Relaxed structures: SnSi2CGe2

In SnSi2CGe2, every Sn atom was replaced by Nb, Hf, Ta or Pb. Each began in the structure of SnSi2CGe2, and the atoms and the lattice relaxed within its symmetry.

PbSi2CGe2 (Imm2), unstable to distortion according to a learned potential, relaxed in PBEsol (Quantum ESPRESSO):
{"group": "Imm2", "cell": {"a": 3.084, "b": 3.736, "c": 21.9}, "sites": [["C", "2b", 0, 0.5, 0.1149], ["Ge", "2b", 0, 0.5, 0.387], ["Ge", "2b", 0, 0.5, 0.7302], ["Pb", "2a", 0, 0, 0.0439], ["Si", "2a", 0, 0, 0.3158], ["Si", "2a", 0, 0, 0.6581]]}
